Relaxed structures: MgSnZn2O4

Films of MgSnZn2O4 with (010) faces were cut to different thicknesses. Each has the bulk's composition, and bare surfaces. Indices refer to the conventional cell of the ordered crystal (Cm). The in-plane lattice was held at the bulk's, and all atoms relaxed.

The (010) surface of MgSnZn2O4 (Cm), 5.0 Å film, relaxed in r2SCAN:
24
Lattice="11.2209 0.0592 0 -0.3919 5.5695 0 0 0 16.3518" pbc="T T F"
Sn 2.387 4.374 6.147
O 3.332 0.732 6.501
O 9.342 1.093 6.643
O 0.367 4.707 6.581
Zn 5.218 0.637 6.725
O 6.126 4.856 6.682
Mg 8.03 4.957 6.678
Zn 0.01 0.833 6.811
Mg 2.964 1.795 8.176
O 5.165 1.924 8.176
O 0.785 1.976 8.176
Sn 8.22 1.998 8.176
Zn -0.146 3.719 8.176
O 3.11 3.837 8.176
Zn 5.266 3.817 8.176
O 8.972 3.962 8.176
Zn 0.01 0.833 9.541
Zn 5.218 0.637 9.627
O 9.342 1.093 9.709
O 6.126 4.856 9.669
Mg 8.03 4.957 9.674
O 0.367 4.707 9.771
O 3.332 0.732 9.851
Sn 2.387 4.374 10.204

The (010) surface of MgSnZn2O4 (Cm), 5.0 Å film, relaxed in PBEsol:
24
Lattice="11.0381 0 0 -0.415 5.5813 0 0 0 16.3518" pbc="T T F"
Sn 2.332 4.381 6.137
O 3.272 0.749 6.48
O 9.171 1.051 6.612
O 0.301 4.699 6.557
Zn 5.149 0.617 6.728
O 5.99 4.819 6.659
Mg 7.895 4.897 6.666
Zn 0.008 0.827 6.819
Mg 2.909 1.794 8.176
O 5.124 1.914 8.176
Sn 8.04 1.921 8.176
O 0.771 1.985 8.176
Zn -0.17 3.724 8.176
O 3.056 3.841 8.176
Zn 5.154 3.818 8.176
O 8.793 3.9 8.176
Zn 0.008 0.827 9.533
Zn 5.149 0.617 9.624
O 9.171 1.051 9.739
O 5.99 4.819 9.693
Mg 7.895 4.897 9.686
O 0.301 4.699 9.795
O 3.272 0.749 9.872
Sn 2.332 4.381 10.214

The (010) surface of MgSnZn2O4 (Cm), 6.7 Å film, relaxed in r2SCAN:
32
Lattice="11.2209 0.0592 0 -0.3919 5.5695 0 0 0 18.0278" pbc="T T F"
Sn 2.389 4.444 6.119
O 3.323 0.793 6.514
O 6.098 4.868 6.554
Zn 5.228 0.674 6.727
Mg 8.008 4.879 6.677
O 9.41 0.949 6.761
O 0.463 4.691 6.796
Zn 0.04 0.78 7.105
Zn 5.361 3.838 8.025
O 8.882 3.762 8.019
Sn 8.11 1.863 8.116
O 3.272 3.949 8.136
Mg 3.031 1.892 8.155
O 5.133 1.944 8.171
Zn 10.963 3.703 8.247
O 0.819 1.967 8.386
O 6.234 4.782 9.642
Zn 5.548 0.889 9.781
O 9.078 1.193 9.891
Sn 2.303 4.618 9.912
Mg 8.446 4.707 9.873
O 10.547 4.759 9.857
O 3.467 0.948 10.008
Zn -0.053 1.024 10.002
Zn 5.454 3.594 10.922
O 6.269 1.936 11.232
Zn 10.642 3.488 11.301
O 3.604 3.704 11.266
Mg 2.594 2.065 11.351
O 0.683 2.054 11.474
O 8.737 3.607 11.514
Sn 8.195 1.689 11.908

The (010) surface of MgSnZn2O4 (Cm), 6.7 Å film, relaxed in PBEsol:
32
Lattice="11.0381 0 0 -0.415 5.5813 0 0 0 18.0278" pbc="T T F"
Sn 2.338 4.44 6.101
O 3.264 0.799 6.491
O 5.966 4.836 6.525
Mg 7.877 4.828 6.649
Zn 5.159 0.655 6.736
O 9.246 0.919 6.718
O 0.388 4.682 6.739
Zn 0.046 0.775 7.102
O 8.703 3.713 8.024
Zn 5.256 3.836 8.026
Sn 7.943 1.794 8.112
O 3.199 3.936 8.127
Mg 2.96 1.876 8.155
O 5.075 1.931 8.181
Zn 10.762 3.651 8.228
O 0.799 1.977 8.379
O 6.11 4.768 9.649
Zn 5.451 0.861 9.8
O 10.387 4.722 9.847
O 8.926 1.146 9.901
Sn 2.216 4.585 9.916
Mg 8.271 4.667 9.873
O 3.391 0.923 10.004
Zn -0.056 1.045 10.002
Zn 5.357 3.565 10.926
O 6.114 1.891 11.289
Zn 10.471 3.445 11.292
O 3.52 3.71 11.31
Mg 2.565 2.038 11.379
O 0.655 2.046 11.503
O 8.576 3.589 11.536
Sn 8.064 1.65 11.926

The (010) surface of MgSnZn2O4 (Cm), 8.4 Å film, relaxed in r2SCAN:
40
Lattice="11.2209 0.0592 0 -0.3919 5.5695 0 0 0 19.7037" pbc="T T F"
Sn 2.349 4.489 5.848
O 3.325 0.81 6.391
O 0.383 4.708 6.615
O 9.357 1.043 6.72
Mg 8.074 4.903 6.713
Zn 5.161 0.553 6.78
O 6.184 4.879 6.775
Zn 0.028 0.811 6.933
O 3.264 3.873 7.681
Mg 2.972 1.856 8.064
Zn 5.277 3.766 8.131
O 5.123 1.851 8.236
Sn 8.178 1.93 8.162
O 0.779 2.002 8.208
Zn -0.189 3.715 8.16
O 8.96 3.887 8.184
O 3.122 0.747 9.852
Zn 5.318 0.829 9.852
Zn 0.243 1.059 9.852
O 9.323 1.095 9.852
Sn 2.418 4.316 9.852
O 0.221 4.697 9.852
O 6.034 4.692 9.852
Mg 8.138 4.76 9.852
O 5.123 1.851 11.468
Sn 8.178 1.93 11.541
O 0.779 2.002 11.495
Zn -0.189 3.715 11.544
O 8.96 3.887 11.52
Mg 2.972 1.856 11.64
Zn 5.277 3.766 11.572
O 3.264 3.873 12.023
Zn 0.028 0.811 12.771
Zn 5.161 0.553 12.923
O 6.184 4.879 12.928
O 9.357 1.043 12.983
Mg 8.074 4.903 12.99
O 0.383 4.708 13.088
O 3.325 0.81 13.312
Sn 2.349 4.489 13.855

The (010) surface of MgSnZn2O4 (Cm), 8.4 Å film, relaxed in PBEsol:
40
Lattice="11.0381 0 0 -0.415 5.5813 0 0 0 19.7037" pbc="T T F"
Sn 2.275 4.485 5.832
O 3.268 0.81 6.366
O 0.292 4.697 6.577
O 9.186 1.012 6.68
Mg 7.957 4.845 6.69
Zn 5.092 0.537 6.769
O 6.064 4.859 6.755
Zn 0.023 0.806 6.948
O 3.176 3.867 7.681
Mg 2.914 1.846 8.052
Zn 5.171 3.778 8.134
Sn 7.996 1.847 8.164
O 5.078 1.853 8.217
O 0.77 2.004 8.215
Zn -0.208 3.712 8.155
O 8.782 3.822 8.18
O 3.089 0.764 9.852
Zn 5.237 0.837 9.852
Zn 0.221 1.049 9.852
O 9.178 1.013 9.852
Sn 2.381 4.322 9.852
O 0.196 4.695 9.852
O 5.892 4.689 9.852
Mg 7.985 4.698 9.852
Sn 7.996 1.847 11.54
O 5.078 1.853 11.486
O 0.77 2.004 11.489
Zn -0.208 3.712 11.549
O 8.782 3.822 11.523
Zn 5.171 3.778 11.569
Mg 2.914 1.846 11.651
O 3.176 3.867 12.023
Zn 0.023 0.806 12.755
Zn 5.092 0.537 12.934
O 6.064 4.859 12.949
O 9.186 1.012 13.024
Mg 7.957 4.845 13.014
O 0.292 4.697 13.127
O 3.268 0.81 13.337
Sn 2.275 4.485 13.872
